Relaxed structures: LaAg2SnGe

In LaAg2SnGe, every Ag atom was replaced by Cu or Cd. Each began in the structure of LaAg2SnGe, and the atoms and the lattice relaxed within its symmetry.

LaAg2SnGe (I4mm), relaxed in AM05 (VASP):
{"group": "I4mm", "cell": {"a": 4.397, "c": 11.352}, "sites": [["Ag", "4b", 0, 0.5, 0.266], ["Ge", "2a", 0, 0, 0.3912], ["La", "2a", 0, 0, 0.9996], ["Sn", "2a", 0, 0, 0.6217]]}

LaAg2SnGe (I4mm), relaxed in r2SCAN+SOC (our DFT code):
{"group": "I4mm", "cell": {"a": 4.452, "c": 11.487}, "sites": [["Ag", "4b", 0, 0.5, 0.2657], ["Ge", "2a", 0, 0, 0.3925], ["La", "2a", 0, 0, 0.9991], ["Sn", "2a", 0, 0, 0.6215]]}

LaAg2SnGe (I4mm), relaxed in HSE06 (our DFT code):
{"group": "I4mm", "cell": {"a": 4.453, "c": 11.496}, "sites": [["Ag", "4b", 0, 0.5, 0.2656], ["Ge", "2a", 0, 0, 0.3928], ["La", "2a", 0, 0, 0.9993], ["Sn", "2a", 0, 0, 0.6212]]}

LaAg2SnGe (I4mm), relaxed in HISS (our DFT code):
{"group": "I4mm", "cell": {"a": 4.447, "c": 11.476}, "sites": [["Ag", "4b", 0, 0.5, 0.2654], ["Ge", "2a", 0, 0, 0.3937], ["La", "2a", 0, 0, 0.9991], ["Sn", "2a", 0, 0, 0.6209]]}

LaAg2SnGe (I4mm), relaxed in LDA (CP2K):
{"group": "I4mm", "cell": {"a": 4.389, "c": 11.14}, "sites": [["Ag", "4b", 0, 0.5, 0.2662], ["Ge", "2a", 0, 0, 0.3895], ["La", "2a", 0, 0, 0.0012], ["Sn", "2a", 0, 0, 0.6215]]}

LaCu2SnGe (I4mm), relaxed in PBEsol (our DFT code):
{"group": "I4mm", "cell": {"a": 4.298, "c": 10.453}, "sites": [["Cu", "4b", 0, 0.5, 0.2677], ["Ge", "2a", 0, 0, 0.3758], ["La", "2a", 0, 0, 0.0002], ["Sn", "2a", 0, 0, 0.6331]]}

LaCu2SnGe (I4mm), relaxed in AM05 (VASP):
{"group": "I4mm", "cell": {"a": 4.299, "c": 10.453}, "sites": [["Cu", "4b", 0, 0.5, 0.2677], ["Ge", "2a", 0, 0, 0.376], ["La", "2a", 0, 0, 0.0002], ["Sn", "2a", 0, 0, 0.6329]]}

LaCu2SnGe (I4mm), relaxed in r2SCAN+SOC (our DFT code):
{"group": "I4mm", "cell": {"a": 4.341, "c": 10.546}, "sites": [["Cu", "4b", 0, 0.5, 0.2675], ["Ge", "2a", 0, 0, 0.376], ["La", "2a", 0, 0, 0.9999], ["Sn", "2a", 0, 0, 0.6336]]}

LaCu2SnGe (I4mm), relaxed in HSE06 (our DFT code):
{"group": "I4mm", "cell": {"a": 4.331, "c": 10.685}, "sites": [["Cu", "4b", 0, 0.5, 0.2672], ["Ge", "2a", 0, 0, 0.3796], ["La", "2a", 0, 0, 0.9985], ["Sn", "2a", 0, 0, 0.6319]]}

LaCu2SnGe (I4mm), relaxed in HISS (our DFT code):
{"group": "I4mm", "cell": {"a": 4.322, "c": 10.657}, "sites": [["Cu", "4b", 0, 0.5, 0.2671], ["Ge", "2a", 0, 0, 0.3802], ["La", "2a", 0, 0, 0.9984], ["Sn", "2a", 0, 0, 0.6318]]}

LaCu2SnGe (I4mm), relaxed in LDA (CP2K):
{"group": "I4mm", "cell": {"a": 4.271, "c": 10.356}, "sites": [["Cu", "4b", 0, 0.5, 0.2676], ["Ge", "2a", 0, 0, 0.3754], ["La", "2a", 0, 0, 0.0007], ["Sn", "2a", 0, 0, 0.6333]]}

LaCd2SnGe (I4mm), relaxed in PBEsol (our DFT code):
{"group": "I4mm", "cell": {"a": 4.335, "c": 12.86}, "sites": [["Cd", "4b", 0, 0.5, 0.2657], ["Ge", "2a", 0, 0, 0.403], ["La", "2a", 0, 0, 0.9958], ["Sn", "2a", 0, 0, 0.6143]]}

LaCd2SnGe (I4mm), relaxed in AM05 (VASP):
{"group": "I4mm", "cell": {"a": 4.34, "c": 12.868}, "sites": [["Cd", "4b", 0, 0.5, 0.2657], ["Ge", "2a", 0, 0, 0.4032], ["La", "2a", 0, 0, 0.9958], ["Sn", "2a", 0, 0, 0.614]]}

LaCd2SnGe (I4mm), relaxed in r2SCAN+SOC (our DFT code):
{"group": "I4mm", "cell": {"a": 4.4, "c": 12.942}, "sites": [["Cd", "4b", 0, 0.5, 0.2653], ["Ge", "2a", 0, 0, 0.4024], ["La", "2a", 0, 0, 0.9967], ["Sn", "2a", 0, 0, 0.6148]]}

LaCd2SnGe (I4mm), relaxed in r2SCAN-L (VASP):
{"group": "I4mm", "cell": {"a": 4.402, "c": 13.126}, "sites": [["Cd", "4b", 0, 0.5, 0.2656], ["Ge", "2a", 0, 0, 0.4042], ["La", "2a", 0, 0, 0.9954], ["Sn", "2a", 0, 0, 0.6138]]}

LaCd2SnGe (I4mm), relaxed in HSE06 (our DFT code):
{"group": "I4mm", "cell": {"a": 4.409, "c": 12.916}, "sites": [["Cd", "4b", 0, 0.5, 0.2652], ["Ge", "2a", 0, 0, 0.4031], ["La", "2a", 0, 0, 0.9974], ["Sn", "2a", 0, 0, 0.6137]]}

LaCd2SnGe (I4mm), relaxed in HISS (our DFT code):
{"group": "I4mm", "cell": {"a": 4.419, "c": 12.744}, "sites": [["Cd", "4b", 0, 0.5, 0.2648], ["Ge", "2a", 0, 0, 0.4018], ["La", "2a", 0, 0, 0.9991], ["Sn", "2a", 0, 0, 0.614]]}

LaCd2SnGe (I4mm), relaxed in LDA (CP2K):
{"group": "I4mm", "cell": {"a": 4.323, "c": 12.673}, "sites": [["Cd", "4b", 0, 0.5, 0.2654], ["Ge", "2a", 0, 0, 0.402], ["La", "2a", 0, 0, 0.998], ["Sn", "2a", 0, 0, 0.6135]]}

LaCd2SnGe (I4mm), held on the lattice of LaAg2SnGe, relaxed in r2SCAN (our DFT code):
{"group": "I4mm", "cell": {"a": 4.454, "c": 11.489}, "sites": [["Cd", "4b", 0, 0.5, 0.2645], ["Ge", "2a", 0, 0, 0.394], ["La", "2a", 0, 0, 0.0054], ["Sn", "2a", 0, 0, 0.6161]]}

LaCd2SnGe (I4mm), held on the lattice of LaAg2SnGe, relaxed in PBEsol (our DFT code):
{"group": "I4mm", "cell": {"a": 4.403, "c": 11.335}, "sites": [["Cd", "4b", 0, 0.5, 0.2647], ["Ge", "2a", 0, 0, 0.3937], ["La", "2a", 0, 0, 0.0053], ["Sn", "2a", 0, 0, 0.6162]]}

LaCd2SnGe (I4mm), held on the lattice of LaAg2SnGe, relaxed in AM05 (VASP):
{"group": "I4mm", "cell": {"a": 4.397, "c": 11.352}, "sites": [["Cd", "4b", 0, 0.5, 0.2646], ["Ge", "2a", 0, 0, 0.3941], ["La", "2a", 0, 0, 0.0053], ["Sn", "2a", 0, 0, 0.6159]]}

LaCd2SnGe (I4mm), held on the lattice of LaAg2SnGe, relaxed in r2SCAN+SOC (our DFT code):
{"group": "I4mm", "cell": {"a": 4.452, "c": 11.486}, "sites": [["Cd", "4b", 0, 0.5, 0.2645], ["Ge", "2a", 0, 0, 0.394], ["La", "2a", 0, 0, 0.0054], ["Sn", "2a", 0, 0, 0.6161]]}

LaCd2SnGe (I4mm), held on the lattice of LaAg2SnGe, relaxed in HSE06 (our DFT code):
{"group": "I4mm", "cell": {"a": 4.453, "c": 11.495}, "sites": [["Cd", "4b", 0, 0.5, 0.2643], ["Ge", "2a", 0, 0, 0.3946], ["La", "2a", 0, 0, 0.0056], ["Sn", "2a", 0, 0, 0.6157]]}

LaCd2SnGe (I4mm), held on the lattice of LaAg2SnGe, relaxed in HISS (our DFT code):
{"group": "I4mm", "cell": {"a": 4.448, "c": 11.472}, "sites": [["Cd", "4b", 0, 0.5, 0.2642], ["Ge", "2a", 0, 0, 0.3947], ["La", "2a", 0, 0, 0.0056], ["Sn", "2a", 0, 0, 0.6157]]}

LaCd2SnGe (I4mm), held on the lattice of LaAg2SnGe, relaxed in LDA (CP2K):
{"group": "I4mm", "cell": {"a": 4.389, "c": 11.139}, "sites": [["Cd", "4b", 0, 0.5, 0.2647], ["Ge", "2a", 0, 0, 0.3932], ["La", "2a", 0, 0, 0.0062], ["Sn", "2a", 0, 0, 0.6157]]}
